Crystal record: Cd2Mg5Zn3Te10 (Pm)

Cd2Mg5Zn3Te10 was built from CdZn4Se5 (R3m) by replacing Se by Te, then replacing 62.5% of the Zn by Mg in an ordered pattern.

Structure relaxed by PBEsol in the program VASP. Also run on that structure: the hybrid HSE06@PBE (GPAW). Relaxed separately: the machine-learned potential SevenNet-l3i5.

Computing times, on virtual CPUs of a shared server
Method | k-points | One run
PBEsol (VASP) | 5×3×1 | not given
GLLB-SC (GPAW) | 5×3×1 | 3.6 min on 2 CPUs
HSE06@PBE (GPAW) | 3×2×1 | 3 min on 6 CPUs
SevenNet-l3i5 | n/a | under 1 s on 1 CPU
One run is the wall time to compute the 20-atom cell from scratch, at fixed geometry with those k-points, plus any analysis of its bands, orbitals and charges, which differs between methods.

Spin-orbit coupling is left out of the properties listed below, though the crystal holds Te.

The crystal is monoclinic (Pm). Its primitive cell in extended XYZ format, in Å:
20
Lattice="-4.4754 0 0 0 -7.7916 -0.0247 0 2.6556 18.2923" pbc="T T T"
Mg 0 -2.574 14.529
Mg -2.238 1.375 14.573
Mg 0 0.033 10.911
Mg 0 -5.172 7.315
Mg 0 -2.591 3.751
Zn -2.238 -3.825 10.868
Zn -2.238 -1.261 7.318
Zn -2.238 -6.505 3.741
Te -2.238 -1.249 15.467
Te 0 -5.138 15.541
Te 0 -2.643 11.742
Te -2.238 1.457 11.779
Te 0 -0.059 8.139
Te -2.238 -3.764 8.224
Te -2.238 -1.208 4.677
Te 0 -5.276 4.534
Te -2.238 -6.5 1.1
Te 0 -2.617 0.985
Cd -2.238 -1.28 18.275
Cd 0 0.006 0.073

At 0 K, SevenNet-l3i5 finds no imaginary vibration in a supercell of 80 atoms. Its PBEsol energy of mixing from CdZn4Te5 and CdMg4Te5 in the R3m structure is +10 meV/atom.

Property | Method and value
Band gap (eV) | PBEsol gives 1.30, HSE06@PBE gives 2.16
Formation energy (eV/atom) | PBEsol gives −0.589, SevenNet-l3i5 gives −0.671
Volume per atom (Å³) | PBEsol gives 31.88, SevenNet-l3i5 gives 33.44
Bulk modulus (GPa) | SevenNet-l3i5 gives 36

In PBEsol the gap is direct in this ordered cell; the valence edge is mainly Te p; the conduction edge is mainly Te s and Zn s.